Crystal record: RhCoPd2As2 (P-4m2)

The starting structure is a calculated one from the Open Quantum Materials Database.

Structure relaxed by r2SCAN in our DFT code. Relaxed separately: the hybrid HSE06 (our DFT code), PBEsol (our DFT code) and the machine-learned potential PET-OMat-S.

Computing times, on virtual CPUs of a shared AMD EPYC server
Method | k-points | One run
r2SCAN (our DFT code) | 11×11×7 | 77 s on 1 CPU
r2SCAN (VASP) | 11×11×7 | not given
PBEsol (our DFT code) | 11×11×7 | 48 s on 1 CPU
TM (VASP) | 11×11×7 | not given
r2SCAN+rVV10 (our DFT code) | 11×11×7 | 36 s on 1 CPU
HSE06 (our DFT code) | 9×9×6 | 63 s on 6 CPUs
HISS (our DFT code) | 9×9×6 | 49 s on 6 CPUs
PET-OMat-S | n/a | under 1 s on 1 CPU
PBEsol+DMFT (w2dynamics) | 12×12×8 | not given
One run is the wall time to compute the 6-atom cell from scratch, at fixed geometry with those k-points, plus any analysis of its bands, orbitals and charges, which differs between methods. DMFT's k-points and times are for primitive cells, which can have fewer atoms, and one run covers its bands and all the iterations of its loop.

The properties listed below are for a state with no moment on Co. HSE06 tends to make a metal's bands too wide and its moments too large, so a GGA is often nearer to measurement. The density of states is a broadened average over interpolated bands, and can be 20% or more from the value at the Fermi level itself.

The crystal is tetragonal (P-4m2). Its primitive cell in fractional coordinates:
a, b, c = 3.778, 3.778, 6.154 Å; α, β, γ = 90°, 90°, 90°
Co 0 0 0
As 0 0.5 0.7626
As 0.5 0 0.2374
Rh 0.5 0.5 0
Pd 0 0.5 0.369
Pd 0.5 0 0.631

At 0 K, PBEsol finds no imaginary vibration at the zone centre.

Property | r2SCAN | HSE06 | PBEsol | PET-OMat-S
Formation energy (eV/atom) | −0.375 | −0.468 | −0.408 | −0.359
Volume per atom (Å³) | 14.64 | 14.40 | 14.32 | 15.01
Bulk modulus (GPa) | n/a | n/a | 185 | 156
Density of states at E_F (states/eV per atom) | 0.17 | 0.13 | 0.17 | n/a
Shear modulus (GPa) | n/a | n/a | 43 | 27
Debye temperature from elasticity (K) | n/a | n/a | 286 | 228
Highest phonon at Γ (cm⁻¹) | n/a | n/a | 302 | 278

It has no band gap in r2SCAN. It has none in HSE06 or HISS either. Dynamical mean-field theory (PBEsol+DMFT in w2dynamics; U = 7.3 eV and J = 0.88 eV on Co d; U = 5.1 eV and J = 0.7 eV on Pd d; U = 4.5 eV and J = 0.67 eV on Rh d; a static U of 2 eV on As p) describes the paramagnet at 600 K. Such results depend on U and J, and some true Mott insulators stay metals. The paramagnet is a Fermi liquid. It has a mass enhancement of 1.2 and no large unscreened d moment.